Computed properties of Hf2ZrTi3N6 (P2/m)

The starting structure is that of HfTiN2 (P4/mmm), with 1/3 of the Hf replaced by Zr in one ordered arrangement.

We optimised the atoms and lattice with plane-wave PBE in VASP, keeping the symmetry. For comparison we relaxed it with the machine-learned potential MACE-MPA-0.

Computing times, on virtual CPUs of a shared server
Method | k-points | One run
PBE (VASP) | 6×10×4 | 3.1 min on 6 CPUs
rSCAN (VASP) | 6×10×4 | 3.4 min on 12 CPUs
MACE-MPA-0 | n/a | under 1 s on 1 CPU
One run is the wall time to compute the 12-atom cell from scratch, at fixed geometry with those k-points, plus any analysis of its bands, orbitals and charges, which differs between methods.

The density of states is a broadened average over interpolated bands, and can be 20% or more from the value at the Fermi level itself.

The crystal is monoclinic (P2/m). Its primitive cell in extended XYZ format, in Å:
12
Lattice="5.4204 0 -0.0063 0 3.1307 0 -0.0174 0 7.6746" pbc="T T T"
N 1.824 0 1.291
N 0.911 1.565 6.365
N 3.579 0 6.377
N 2.701 1.565 3.834
N -0.009 0 3.837
N 4.492 1.565 1.304
Ti 2.71 1.565 -0.003
Ti 4.511 1.565 5.126
Ti 0.892 1.565 2.542
Zr 0 0 0
Hf 1.791 0 5.109
Hf 3.612 0 2.559

At 0 K, MACE-MPA-0 finds no imaginary vibration in a supercell of 48 atoms.

Property | PBE | MACE-MPA-0
Formation energy (eV/atom) | −1.708 | −1.750
Bulk modulus (GPa) | n/a | 262
Density of states within 0.4 eV of E_F (states/eV per atom) | 0.43 | n/a